Relaxed structures: NbV4Si3

In NbV4Si3, a fraction x of the Nb atoms was replaced by Mo. Every composition used one cell of 16 atoms with 2 of these sites, and the atoms and the lattice relaxed.

NbV4Si3 (I4/mcm), relaxed in PBEsol (Quantum ESPRESSO):
{"group": "I4/mcm", "cell": {"a": 9.444, "c": 4.797}, "sites": [["Nb", "4b", 0, 0.5, 0.25], ["Si", "4a", 0, 0, 0.25], ["Si", "8h", 0.1743, 0.3257, 0], ["V", "16k", 0.0705, 0.2214, 0.5]]}

NbV4Si3 (I4/mcm), relaxed in LDA (VASP):
{"group": "I4/mcm", "cell": {"a": 9.394, "c": 4.792}, "sites": [["Nb", "4b", 0, 0.5, 0.25], ["Si", "4a", 0, 0, 0.25], ["Si", "8h", 0.1749, 0.3251, 0], ["V", "16k", 0.0703, 0.2212, 0.5]]}

NbV4Si3 (I4/mcm), relaxed in vdW-DF2 (SIESTA):
{"group": "I4/mcm", "cell": {"a": 9.696, "c": 4.978}, "sites": [["Nb", "4b", 0, 0.5, 0.25], ["Si", "4a", 0, 0, 0.25], ["Si", "8h", 0.1735, 0.3265, 0], ["V", "16k", 0.0708, 0.2214, 0.5]]}

NbMoV8Si6 (I-42m), relaxed in PBEsol (Quantum ESPRESSO):
{"group": "I-42m", "cell": {"a": 9.391, "c": 4.794}, "sites": [["Mo", "2b", 0, 0, 0.5], ["Nb", "2a", 0, 0, 0], ["Si", "4c", 0, 0.5, 0], ["Si", "8i", 0.173, 0.173, 0.7453], ["V", "16j", 0.0715, 0.2769, 0.2489]]}

NbMoV8Si6 (I-42m), relaxed in LDA (VASP):
{"group": "I-42m", "cell": {"a": 9.341, "c": 4.781}, "sites": [["Mo", "2b", 0, 0, 0.5], ["Nb", "2a", 0, 0, 0], ["Si", "4c", 0, 0.5, 0], ["Si", "8i", 0.1733, 0.1733, 0.7443], ["V", "16j", 0.0714, 0.2768, 0.2491]]}

NbMoV8Si6 (I-42m), relaxed in vdW-DF2 (SIESTA):
{"group": "I-42m", "cell": {"a": 9.648, "c": 4.964}, "sites": [["Mo", "2b", 0, 0, 0.5], ["Nb", "2a", 0, 0, 0], ["Si", "4c", 0, 0.5, 0], ["Si", "8i", 0.1722, 0.1722, 0.7454], ["V", "16j", 0.0718, 0.2772, 0.2485]]}

MoV4Si3 (I4/mcm), relaxed in LDA (VASP):
{"group": "I4/mcm", "cell": {"a": 9.286, "c": 4.765}, "sites": [["Mo", "4b", 0, 0.5, 0.25], ["Si", "4a", 0, 0, 0.25], ["Si", "8h", 0.172, 0.328, 0], ["V", "16k", 0.0725, 0.2251, 0.5]]}

MoV4Si3 (I4/mcm), relaxed in vdW-DF2 (SIESTA):
{"group": "I4/mcm", "cell": {"a": 9.598, "c": 4.953}, "sites": [["Mo", "4b", 0, 0.5, 0.25], ["Si", "4a", 0, 0, 0.25], ["Si", "8h", 0.171, 0.329, 0], ["V", "16k", 0.0727, 0.2241, 0.5]]}
